Relaxed structures: Ga2TeS

The amount of Zn in strained Ga2TeS was varied, by putting it in place of one Ga atom (next to 1 Ga and 3 Te) in cells of 32 and 8 atoms. In each cell the atoms and the lattice normal to the strained plane relaxed.

Ga2TeS (P-6m2), under +1.5% of biaxial strain in the (0001) plane (on the ordered crystal's own axes), relaxed in r2SCAN+D4 (VASP):
{"group": "P-6m2", "cell": {"a": 3.907, "c": 16.102}, "sites": [["Ga", "2g", 0, 0, 0.4249], ["Ga", "2i", "2/3", "1/3", 0.0759], ["S", "2g", 0, 0, 0.1324], ["Te", "2i", "2/3", "1/3", 0.3422]]}

Ga2TeS (P-6m2), under +1.5% of biaxial strain in the (0001) plane (on the ordered crystal's own axes), relaxed in LDA (CP2K):
{"group": "P-6m2", "cell": {"a": 3.907, "c": 15.549}, "sites": [["Ga", "2g", 0, 0, 0.4228], ["Ga", "2i", "2/3", "1/3", 0.0781], ["S", "2g", 0, 0, 0.1357], ["Te", "2i", "2/3", "1/3", 0.3382]]}

Zn substituting for Ga (next to 1 Ga and 3 Te) in Ga2TeS (P-6m2), under +1.5% of biaxial strain in the (0001) plane (on the ordered crystal's own axes), 6.25% Zn, relaxed in PBE+D3(BJ) (GPAW) (doubtful):
{"group": "P3m1", "cell": {"a": 7.814, "c": 15.761}, "sites": [["Ga", "1a", 0, 0, 0.4277], ["Ga", "1b", "1/3", "2/3", 0.0784], ["Ga", "1b", "1/3", "2/3", 0.9217], ["Ga", "3d", 0.3337, 0.1668, 0.9212], ["Ga", "3d", 0.3337, 0.1669, 0.078], ["Ga", "3d", 0.5028, 0.0055, 0.4222], ["Ga", "3d", 0.5034, 0.0067, 0.5774], ["S", "1a", 0, 0, 0.1372], ["S", "1a", 0, 0, 0.8622], ["S", "3d", 0.0006, 0.5003, 0.8619], ["S", "3d", 0.5, 0, 0.1378], ["Te", "1b", "1/3", "2/3", 0.3397], ["Te", "1b", "1/3", "2/3", 0.6596], ["Te", "3d", 0.3305, 0.1652, 0.3352], ["Te", "3d", 0.3317, 0.1659, 0.6644], ["Zn", "1a", 0, 0, 0.5792]]}

Zn substituting for Ga (next to 1 Ga and 3 Te) in Ga2TeS (P-6m2), under +1.5% of biaxial strain in the (0001) plane (on the ordered crystal's own axes), 6.25% Zn, relaxed in LDA (CP2K):
{"group": "P3m1", "cell": {"a": 7.814, "c": 15.441}, "sites": [["Ga", "1a", 0, 0, 0.4273], ["Ga", "1b", "1/3", "2/3", 0.079], ["Ga", "1b", "1/3", "2/3", 0.9214], ["Ga", "3d", 0.3337, 0.1668, 0.0785], ["Ga", "3d", 0.3337, 0.1668, 0.9207], ["Ga", "3d", 0.5022, 0.0045, 0.4215], ["Ga", "3d", 0.5028, 0.0056, 0.5775], ["S", "1a", 0, 0, 0.1358], ["S", "1a", 0, 0, 0.8637], ["S", "3d", 0.0007, 0.5004, 0.8634], ["S", "3d", 0.5, 0.0001, 0.1364], ["Te", "1b", "1/3", "2/3", 0.34], ["Te", "1b", "1/3", "2/3", 0.6593], ["Te", "3d", 0.3306, 0.1653, 0.3365], ["Te", "3d", 0.3325, 0.1662, 0.6632], ["Zn", "1a", 0, 0, 0.5801]]}

Zn substituting for Ga (next to 1 Ga and 3 Te) in Ga2TeS (P-6m2), under +1.5% of biaxial strain in the (0001) plane (on the ordered crystal's own axes), 25% Zn, relaxed in PBE+D3(BJ) (GPAW):
8
Lattice="1.9535 -3.3836 0 1.9535 3.3836 0 0 0 15.6444" pbc="T T T"
Ga 0 0 1.209
S 1.954 1.128 2.157
Te 0 0 5.278
Ga 1.954 1.128 6.666
Zn 1.954 1.128 9.088
Te 0 0 10.349
S 1.954 1.128 13.447
Ga 0 0 14.383

Zn substituting for Ga (next to 1 Ga and 3 Te) in Ga2TeS (P-6m2), under +1.5% of biaxial strain in the (0001) plane (on the ordered crystal's own axes), 25% Zn, relaxed in r2SCAN+D4 (VASP):
8
Lattice="1.9535 -3.3836 0 1.9535 3.3836 0 0 0 15.8804" pbc="T T T"
Ga 0 0 1.197
S 1.954 1.128 2.112
Te 0 0 5.434
Ga 1.954 1.128 6.783
Zn 1.954 1.128 9.198
Te 0 0 10.442
S 1.954 1.128 13.727
Ga 0 0 14.628

Zn substituting for Ga (next to 1 Ga and 3 Te) in Ga2TeS (P-6m2), under +1.5% of biaxial strain in the (0001) plane (on the ordered crystal's own axes), 25% Zn, relaxed in LDA (CP2K):
8
Lattice="1.9535 -3.3836 0 1.9535 3.3836 0 0 0 15.3298" pbc="T T T"
Ga 0 0 1.186
S 1.954 1.128 2.089
Te 0 0 5.215
Ga 1.954 1.128 6.528
Zn 1.954 1.128 8.931
Te 0 0 10.093
S 1.954 1.128 13.193
Ga 0 0 14.084
